Crystal record: Ag2Nb2Se5S (Amm2)

Ag2Nb2Se5S was derived from AgNbSe3 (Cmcm) by replacing 16.7% of the Se by S in an ordered pattern.

How was it computed?
We optimised the atoms and lattice with plane-wave r2SCAN in VASP, keeping the symmetry. We then ran the hybrid HSE06 (VASP) on the result. For comparison we relaxed it with PBEsol (GPAW) and the machine-learned potential PET-OMAD-S.

Computing times, on virtual CPUs of a shared Intel Xeon server
Method | k-points | One run
r2SCAN (VASP) | 10×10×4 | not given
PBEsol (GPAW) | 10×10×4 | 2.8 min on 8 CPUs
HSE06 (VASP) | 10×10×4 | not given
PET-OMAD-S | n/a | under 1 s on 1 CPU
One run is the wall time to compute the 10-atom cell from scratch, at fixed geometry with those k-points, plus any analysis of its bands, orbitals and charges, which differs between methods. HSE06 (VASP) takes its exact exchange from every second k-point along each axis.

The formation energy's elemental references include the S8 molecule. HSE06 tends to make a metal's bands too wide and its moments too large, so a GGA is often nearer to measurement. The density of states is a broadened average over interpolated bands, and can be 20% or more from the value at the Fermi level itself.

What does the calculation predict?
Property | Method and value
Formation energy (eV/atom) | r2SCAN gives −0.673, PBEsol gives −0.606, PET-OMAD-S gives −0.588
Volume per atom (Å³) | r2SCAN gives 20.73, PBEsol gives 19.83, PET-OMAD-S gives 19.91
Bulk modulus (GPa) | PET-OMAD-S gives 80
Density of states within 0.4 eV of E_F (states/eV per atom) | r2SCAN gives 0.13, HSE06 gives 0.06, PBEsol gives 0.21

It has no band gap in r2SCAN, and the states at the Fermi level are mainly Se p and Nb d. It has none in HSE06 either.

What is known of its stability?
At 0 K, PET-OMAD-S finds no imaginary vibration in a supercell of 40 atoms.

Where are the atoms?
The crystal is orthorhombic, Amm2 (No. 38), with a = 8.191 Å, b = 3.523 Å, c = 14.365 Å. Its sites are S 2b (1/2, 0, 0.8959); Se 2a (0, 0, 0.0969), 4c (0.181, 0, 0.3319), 4c (0.319, 0, 0.6702); Nb 2b (1/2, 0, 0.2661), 2a (0, 0, 0.7374); Ag 4c (0.263, 0, 0.9997).